Computed properties of TiHfWC3 (Imm2)

This crystal was derived from TiHfNbC3 (Imm2; itself made from HfC by substitution) by replacing Nb by W.

How was it computed?
We optimised the atoms and lattice with plane-wave r2SCAN in our DFT code, keeping the symmetry. For comparison we relaxed it with the hybrid HSE06 (our DFT code).

Computing times, on virtual CPUs of a shared AMD EPYC server
Method | k-points | One run
r2SCAN (our DFT code) | 12×12×12 | 2.1 min on 1 CPU
r2SCAN (VASP) | 12×12×12 | not given
mBEEF (VASP) | 12×12×12 | not given
r2SCAN+SOC (our DFT code) | 12×12×12 | 2.3 min on 8 CPUs
HSE06 (our DFT code) | 10×10×10 | 46 s on 8 CPUs
HSE12s (our DFT code) | 10×10×10 | 58 s on 8 CPUs
PBEsol+DMFT (w2dynamics) | 12×12×12 | not given
One run is the wall time to compute the 6-atom cell from scratch, at fixed geometry with those k-points, plus any analysis of its bands, orbitals and charges, which differs between methods. DMFT's k-points and times are for primitive cells, which can have fewer atoms, and one run covers its bands and all the iterations of its loop.

The formation energy's elemental references include diamond-cubic C. The plasma energy is the unscreened one, from the bands' slopes on the Fermi surface, which was sampled on a fine grid of its own, and not on the k-mesh. It is not the plasmon's energy, which is shifted by transitions between bands. Among metals that have been measured, Drude fits to optical data mostly come within 10% of such values for simple and noble metals. They are up to about 40% lower for transition metals and their compounds, and lower still for strongly correlated ones. The mean over directions is a root mean square. Spin-orbit coupling can matter with Hf and W: in tests on metals with 5d elements, it lowered the plasma energy by 5% typically and 17% at most. The product ρλ of resistivity and mean free path follows from the Fermi surface alone, which was sampled on a fine grid of its own, and not on the k-mesh. It assumes one mean free path λ for all electrons, and gives neither ρ nor λ by itself. The smaller it is, the less resistivity a thin film's or wire's surfaces add. As a guide to real films it is rough: among metals that have been measured, fits to resistivity against thickness match it for some, and are larger for most, at times tenfold. The mean over directions is a harmonic one. Spin-orbit coupling can matter with Hf and W: in tests on W and Pt, it raised ρλ by 10 to 25%. HSE06 tends to make a metal's bands too wide and its moments too large, so a GGA is often nearer to measurement.

Where are the atoms?
data_TiHfWC3
_symmetry_space_group_name_H-M 'Imm2'
_symmetry_Int_Tables_number 44
_cell_length_a 3.132
_cell_length_b 4.43
_cell_length_c 9.414
_cell_angle_alpha 90
_cell_angle_beta 90
_cell_angle_gamma 90
loop_
_atom_site_label
_atom_site_fract_x
_atom_site_fract_y
_atom_site_fract_z
C1 0.5 0 0.1727
C2 0.5 0 0.4995
C3 0 0.5 0.3272
Ti1 0 0 0.3353
W1 0 0 0.6671
Hf1 0 0 0.9982

What does the calculation predict?
Formation energy (eV/atom): r2SCAN gives −0.731, HSE06 gives −0.669
Volume per atom (Å³): r2SCAN gives 10.89, HSE06 gives 10.76
Drude plasma energy (mean over directions), in eV: r2SCAN gives 5.69
Resistivity times mean free path, ρλ (mean over directions), in 10⁻¹⁶ Ω m²: r2SCAN gives 10.8

It has no band gap in r2SCAN. It has none in HSE06 or HSE12s either. Dynamical mean-field theory (PBEsol+DMFT in w2dynamics; U = 3.7 eV and J = 0.57 eV on Ti d) describes the paramagnet at 600 K. Such results depend on U and J. The paramagnet is a Fermi liquid. It has a mass enhancement of 1.0 and no large unscreened d moment.

What is known of its stability?
At 0 K, the machine-learned potential PET-OMAD-S finds no imaginary vibration in a supercell of 48 atoms.